Relaxed structures: Pb2AlNbO6

In Pb2AlNbO6, every Al atom was replaced by Sc, Fe, Ga or In. Each began in the structure of Pb2AlNbO6, and the atoms and the lattice relaxed within its symmetry.

Pb2AlNbO6 (Fm-3m), relaxed in r2SCAN (VASP):
{"group": "Fm-3m", "cell": {"a": 7.846}, "sites": [["Al", "4a", 0, 0, 0], ["Nb", "4b", 0, 0, 0.5], ["O", "24e", 0, 0, 0.2457], ["Pb", "8c", 0.25, 0.25, 0.25]]}

Pb2AlNbO6 (Fm-3m), relaxed in MS2 (VASP):
{"group": "Fm-3m", "cell": {"a": 7.832}, "sites": [["Al", "4a", 0, 0, 0], ["Nb", "4b", 0, 0, 0.5], ["O", "24e", 0, 0, 0.2438], ["Pb", "8c", 0.25, 0.25, 0.25]]}

Pb2AlNbO6 (Fm-3m), relaxed in MS0 (VASP):
{"group": "Fm-3m", "cell": {"a": 7.844}, "sites": [["Al", "4a", 0, 0, 0], ["Nb", "4b", 0, 0, 0.5], ["O", "24e", 0, 0, 0.2458], ["Pb", "8c", 0.25, 0.25, 0.25]]}

Pb2ScNbO6 (Fm-3m), unstable to distortion according to a learned potential, relaxed in r2SCAN (VASP):
{"group": "Fm-3m", "cell": {"a": 8.141}, "sites": [["Nb", "4b", 0, 0, 0.5], ["O", "24e", 0, 0, 0.2564], ["Pb", "8c", 0.25, 0.25, 0.25], ["Sc", "4a", 0, 0, 0]]}

Pb2ScNbO6 (Fm-3m), unstable to distortion according to a learned potential, relaxed in MS2 (VASP):
{"group": "Fm-3m", "cell": {"a": 8.146}, "sites": [["Nb", "4b", 0, 0, 0.5], ["O", "24e", 0, 0, 0.2549], ["Pb", "8c", 0.25, 0.25, 0.25], ["Sc", "4a", 0, 0, 0]]}

Pb2ScNbO6 (Fm-3m), unstable to distortion according to a learned potential, relaxed in MS0 (VASP):
{"group": "Fm-3m", "cell": {"a": 8.149}, "sites": [["Nb", "4b", 0, 0, 0.5], ["O", "24e", 0, 0, 0.2567], ["Pb", "8c", 0.25, 0.25, 0.25], ["Sc", "4a", 0, 0, 0]]}

Pb2FeNbO6 (Fm-3m), spin-polarized, not the ground state, relaxed in MS2 (VASP) (doubtful):
{"group": "Fm-3m", "cell": {"a": 7.83}, "sites": [["Fe", "4a", 0, 0, 0], ["Nb", "4b", 0, 0, 0.5], ["O", "24e", 0, 0, 0.2441], ["Pb", "8c", 0.25, 0.25, 0.25]]}

Pb2FeNbO6 (Fm-3m), spin-polarized, not the ground state, relaxed in MS0 (VASP) (doubtful):
{"group": "Fm-3m", "cell": {"a": 7.85}, "sites": [["Fe", "4a", 0, 0, 0], ["Nb", "4b", 0, 0, 0.5], ["O", "24e", 0, 0, 0.2466], ["Pb", "8c", 0.25, 0.25, 0.25]]}

Pb2GaNbO6 (Fm-3m), unstable to distortion according to a learned potential, relaxed in r2SCAN (VASP):
{"group": "Fm-3m", "cell": {"a": 7.948}, "sites": [["Ga", "4a", 0, 0, 0], ["Nb", "4b", 0, 0, 0.5], ["O", "24e", 0, 0, 0.2501], ["Pb", "8c", 0.25, 0.25, 0.25]]}

Pb2GaNbO6 (Fm-3m), unstable to distortion according to a learned potential, relaxed in PBEsol (VASP):
{"group": "Fm-3m", "cell": {"a": 7.92}, "sites": [["Ga", "4a", 0, 0, 0], ["Nb", "4b", 0, 0, 0.5], ["O", "24e", 0, 0, 0.2501], ["Pb", "8c", 0.25, 0.25, 0.25]]}

Pb2GaNbO6 (Fm-3m), unstable to distortion according to a learned potential, relaxed in MS2 (VASP):
{"group": "Fm-3m", "cell": {"a": 7.933}, "sites": [["Ga", "4a", 0, 0, 0], ["Nb", "4b", 0, 0, 0.5], ["O", "24e", 0, 0, 0.2479], ["Pb", "8c", 0.25, 0.25, 0.25]]}

Pb2GaNbO6 (Fm-3m), unstable to distortion according to a learned potential, relaxed in MS0 (VASP):
{"group": "Fm-3m", "cell": {"a": 7.947}, "sites": [["Ga", "4a", 0, 0, 0], ["Nb", "4b", 0, 0, 0.5], ["O", "24e", 0, 0, 0.2502], ["Pb", "8c", 0.25, 0.25, 0.25]]}

Pb2GaNbO6 (Fm-3m), unstable to distortion according to a learned potential, relaxed in HSE06 (VASP):
{"group": "Fm-3m", "cell": {"a": 7.929}, "sites": [["Ga", "4a", 0, 0, 0], ["Nb", "4b", 0, 0, 0.5], ["O", "24e", 0, 0, 0.2509], ["Pb", "8c", 0.25, 0.25, 0.25]]}

Pb2InNbO6 (Fm-3m), unstable to distortion according to a learned potential, relaxed in r2SCAN (VASP):
{"group": "Fm-3m", "cell": {"a": 8.21}, "sites": [["In", "4a", 0, 0, 0], ["Nb", "4b", 0, 0, 0.5], ["O", "24e", 0, 0, 0.2592], ["Pb", "8c", 0.25, 0.25, 0.25]]}

Pb2InNbO6 (Fm-3m), unstable to distortion according to a learned potential, relaxed in PBEsol (VASP):
{"group": "Fm-3m", "cell": {"a": 8.18}, "sites": [["In", "4a", 0, 0, 0], ["Nb", "4b", 0, 0, 0.5], ["O", "24e", 0, 0, 0.2592], ["Pb", "8c", 0.25, 0.25, 0.25]]}

Pb2InNbO6 (Fm-3m), unstable to distortion according to a learned potential, relaxed in MS2 (VASP):
{"group": "Fm-3m", "cell": {"a": 8.212}, "sites": [["In", "4a", 0, 0, 0], ["Nb", "4b", 0, 0, 0.5], ["O", "24e", 0, 0, 0.2575], ["Pb", "8c", 0.25, 0.25, 0.25]]}

Pb2InNbO6 (Fm-3m), unstable to distortion according to a learned potential, relaxed in MS0 (VASP):
{"group": "Fm-3m", "cell": {"a": 8.214}, "sites": [["In", "4a", 0, 0, 0], ["Nb", "4b", 0, 0, 0.5], ["O", "24e", 0, 0, 0.2594], ["Pb", "8c", 0.25, 0.25, 0.25]]}

Pb2InNbO6 (Fm-3m), unstable to distortion according to a learned potential, relaxed in HSE06 (VASP):
{"group": "Fm-3m", "cell": {"a": 8.188}, "sites": [["In", "4a", 0, 0, 0], ["Nb", "4b", 0, 0, 0.5], ["O", "24e", 0, 0, 0.2598], ["Pb", "8c", 0.25, 0.25, 0.25]]}

Pb2FeNbO6 (Fm-3m), held on the lattice of Pb2AlNbO6, spin-polarized, relaxed in PBEsol (VASP) (doubtful):
{"group": "Fm-3m", "cell": {"a": 7.822}, "sites": [["Fe", "4a", 0, 0, 0], ["Nb", "4b", 0, 0, 0.5], ["O", "24e", 0, 0, 0.2451], ["Pb", "8c", 0.25, 0.25, 0.25]]}

Pb2FeNbO6 (Fm-3m), held on the lattice of Pb2AlNbO6, spin-polarized, relaxed in MS2 (VASP) (doubtful):
{"group": "Fm-3m", "cell": {"a": 7.832}, "sites": [["Fe", "4a", 0, 0, 0], ["Nb", "4b", 0, 0, 0.5], ["O", "24e", 0, 0, 0.2441], ["Pb", "8c", 0.25, 0.25, 0.25]]}

Pb2FeNbO6 (Fm-3m), held on the lattice of Pb2AlNbO6, spin-polarized, relaxed in MS0 (VASP) (doubtful):
{"group": "Fm-3m", "cell": {"a": 7.844}, "sites": [["Fe", "4a", 0, 0, 0], ["Nb", "4b", 0, 0, 0.5], ["O", "24e", 0, 0, 0.2466], ["Pb", "8c", 0.25, 0.25, 0.25]]}
